Relaxed structures: ZrCuSn

The crystal structure of ZrCuSn was changed from P63mc to P63/mmc or P-6m2. The composition was held, and the atoms and the lattice relaxed within each structure's symmetry.

ZrCuSn (P63mc), relaxed in optPBE-vdW (VASP):
{"group": "P6_3mc", "cell": {"a": 4.505, "c": 6.572}, "sites": [["Cu", "2b", "1/3", "2/3", 0.191], ["Sn", "2b", "1/3", "2/3", 0.7588], ["Zr", "2a", 0, 0, 0.0018]]}

ZrCuSn (P63mc), relaxed in rSCAN (VASP):
{"group": "P6_3mc", "cell": {"a": 4.452, "c": 6.554}, "sites": [["Cu", "2b", "1/3", "2/3", 0.1883], ["Sn", "2b", "1/3", "2/3", 0.7604], ["Zr", "2a", 0, 0, 0.0029]]}

ZrCuSn (P63/mmc), unstable to distortion according to a learned potential, relaxed in PBEsol (our DFT code):
{"group": "P6_3/mmc", "cell": {"a": 4.427, "c": 6.416}, "sites": [["Cu", "2c", "1/3", "2/3", 0.25], ["Sn", "2d", "1/3", "2/3", 0.75], ["Zr", "2a", 0, 0, 0]]}

ZrCuSn (P63/mmc), unstable to distortion according to a learned potential, relaxed in rSCAN (VASP):
{"group": "P6_3/mmc", "cell": {"a": 4.454, "c": 6.493}, "sites": [["Cu", "2c", "1/3", "2/3", 0.25], ["Sn", "2d", "1/3", "2/3", 0.75], ["Zr", "2a", 0, 0, 0]]}

ZrCuSn (P-6m2), relaxed in optPBE-vdW (VASP):
{"group": "P-6m2", "cell": {"a": 4.467, "c": 6.713}, "sites": [["Cu", "2g", 0, 0, 0.1978], ["Sn", "2h", "1/3", "2/3", 0.2589], ["Zr", "1e", "2/3", "1/3", 0], ["Zr", "1f", "2/3", "1/3", 0.5]]}

ZrCuSn (P-6m2), relaxed in rSCAN (VASP):
{"group": "P-6m2", "cell": {"a": 4.413, "c": 6.686}, "sites": [["Cu", "2g", 0, 0, 0.1972], ["Sn", "2h", "1/3", "2/3", 0.2588], ["Zr", "1e", "2/3", "1/3", 0], ["Zr", "1f", "2/3", "1/3", 0.5]]}
